Computed properties of CuPO2H2 (C2/m)

This crystal was modelled from LiPO2H2 (C2/m) by replacing Li by Cu.

We optimised the atoms and lattice with plane-wave PBE+D3(BJ) in VASP, keeping the symmetry. For comparison we relaxed it with the machine-learned potential MACE-MPA-0+D3(BJ).

Computing times, on virtual CPUs of a shared server
Method | k-points | One run
PBE+D3(BJ) (VASP) | 6×6×5 | 3.1 min on 2 CPUs
MACE-MPA-0+D3(BJ) | n/a | under 1 s on 1 CPU
One run is the wall time to compute the 12-atom cell from scratch, at fixed geometry with those k-points, plus any analysis of its bands, orbitals and charges, which differs between methods.

The cell's proportions changed by 32% as it relaxed. A machine-learned potential finds that this structure, once disturbed, distorts and gains at least 45 meV per atom. The formation energy's elemental references include orthorhombic P.

The crystal is monoclinic (C2/m). Its primitive cell in fractional coordinates:
a, b, c = 5.818, 5.818, 5.268 Å; α, β, γ = 111.42°, 111.42°, 57.7°
H 0.666 0.0665 0.4473
H 0.0665 0.666 0.4473
H 0.334 0.9335 0.5527
H 0.9335 0.334 0.5527
Cu 0.2216 0.7784 0
Cu 0.7784 0.2216 0
O 0.8369 0.8369 0.0218
O 0.1631 0.1631 0.9782
O 0.6397 0.6397 0.2188
O 0.3603 0.3603 0.7812
P 0.8005 0.8005 0.278
P 0.1995 0.1995 0.722

P has 2 H at 1.42 and 2 O at 1.54 Å.

At 0 K, MACE-MPA-0+D3(BJ) finds a vibration that is very soft or unstable.

Property | PBE+D3(BJ) | MACE-MPA-0+D3(BJ)
Band gap (eV) | 1.06 | n/a
Formation energy (eV/atom) | −0.723 | −0.840
Volume per atom (Å³) | 11.42 | 11.65
Harmonic-mean electron mass (m_e) | 0.900 | n/a
Harmonic-mean hole mass (m_e) | 4.15 | n/a

In PBE+D3(BJ) the gap is indirect; the valence edge is mainly Cu d.